Relaxed structures: In3GaO6

In In3GaO6, one O atom in 24 (site 2 of 2) was replaced by N, F or Cl. All runs used one cell of 40 atoms, in which the atoms and the lattice relaxed.

N substituting for O (site 2 of 2) in In3GaO6 (R3), 1 in 24, spin-polarized, relaxed in PBE:
40
Lattice="-0.0111 6.3313 4.8411 -5.4381 3.1411 -4.7963 -5.4582 -3.1398 4.8199" pbc="T T T"
Ga -5.429 3.143 -2.656
O -6.256 1.805 -1.244
O -3.894 3.138 -1.241
O -6.184 4.52 -1.222
In -8.168 1.558 -0.331
In -2.712 1.616 -0.344
In -5.459 6.309 -0.315
In -5.459 3.153 0.43
O -7.228 0.18 1.239
O -1.76 0.2 1.245
O -9.852 1.439 1.247
O -4.42 1.441 1.224
O -1.966 3.114 1.192
O -7.171 6.202 1.228
O -7.458 3.119 1.254
O -4.506 4.912 1.278
O -4.728 7.84 1.272
Ga -5.46 0.008 2.143
Ga -2.7 4.717 2.148
Ga -8.182 4.747 2.167
In -8.182 1.6 2.781
In -2.723 1.562 2.771
In -5.442 6.325 2.807
N -3.558 3.402 3.494
O -6.26 -1.33 3.553
O -3.893 -0.049 3.564
O -6.208 1.383 3.564
O -8.993 3.4 3.608
O -6.632 4.725 3.581
O -1.17 4.724 3.598
O -8.936 6.113 3.602
O -3.468 6.173 3.603
In -5.461 3.165 4.492
In -5.434 0.014 5.222
In -8.189 4.748 5.261
In -2.75 4.819 5.253
O -4.513 1.771 6.082
O -7.14 3.034 6.065
O -4.742 4.72 6.074
In -5.464 3.191 7.603

F substituting for O (site 2 of 2) in In3GaO6 (R3), 1 in 24, relaxed in PBE:
40
Lattice="-0.0079 6.333 4.8439 -5.4419 3.151 -4.8146 -5.4959 -3.1731 4.8614" pbc="T T T"
Ga -5.398 3.143 -2.671
O -6.259 1.81 -1.256
O -3.882 3.135 -1.261
O -6.205 4.524 -1.236
In -2.743 1.559 -0.414
In -8.179 1.594 -0.323
In -5.457 6.313 -0.345
In -5.456 3.151 0.432
O -1.714 0.203 1.189
O -4.406 1.426 1.236
O -7.171 6.175 1.237
O -4.733 7.844 1.25
O -7.231 0.188 1.263
O -9.882 1.429 1.264
O -7.468 3.112 1.257
O -2.035 3.136 1.286
O -4.485 4.9 1.278
Ga -2.681 4.834 2.069
Ga -5.47 -0.015 2.159
Ga -8.209 4.727 2.163
In -2.69 1.49 2.688
In -8.205 1.586 2.793
In -5.483 6.306 2.79
O -6.294 -1.345 3.601
O -3.914 -0.024 3.567
O -6.24 1.377 3.63
O -9.025 3.399 3.617
O -6.642 4.7 3.599
O -1.237 4.697 3.578
O -3.502 6.034 3.6
O -8.943 6.132 3.611
F -3.619 3.261 3.653
In -5.595 3.15 4.608
In -5.504 -0.019 5.277
In -8.248 4.798 5.262
In -2.721 4.791 5.332
O -4.568 1.763 6.111
O -7.193 3.108 6.137
O -4.74 4.672 6.085
In -5.487 3.154 7.697

Cl substituting for O (site 2 of 2) in In3GaO6 (R3), 1 in 24, relaxed in PBE:
40
Lattice="-0.0658 6.4194 4.9372 -5.4107 3.1492 -4.7837 -5.5727 -3.1668 4.9557" pbc="T T T"
Ga -5.322 3.138 -2.616
O -6.267 1.825 -1.194
O -3.872 3.178 -1.216
O -6.179 4.545 -1.158
In -2.728 1.592 -0.431
In -5.486 6.361 -0.253
In -8.179 1.614 -0.202
In -5.465 3.174 0.511
O -1.646 0.192 1.162
O -4.431 1.398 1.269
O -2.019 3.152 1.287
O -4.52 4.974 1.341
O -7.283 0.212 1.377
O -9.916 1.457 1.394
O -7.497 3.17 1.385
O -7.215 6.259 1.4
O -4.767 7.926 1.384
Ga -2.688 4.864 2.097
Ga -5.51 -0.031 2.224
Ga -8.271 4.791 2.321
In -2.644 1.342 2.647
In -8.276 1.651 2.916
In -5.537 6.384 2.93
O -3.963 -0.035 3.624
O -6.346 -1.323 3.692
Cl -3.736 3.262 3.696
O -1.272 4.781 3.652
O -3.559 6.156 3.748
O -6.352 1.42 3.799
O -9.103 3.462 3.798
O -6.757 4.808 3.764
O -9.026 6.249 3.813
In -5.877 3.202 4.853
In -5.565 0.021 5.377
In -8.397 4.927 5.442
In -2.806 4.903 5.503
O -4.695 1.81 6.299
O -4.854 4.748 6.265
O -7.363 3.234 6.374
In -5.597 3.243 7.908
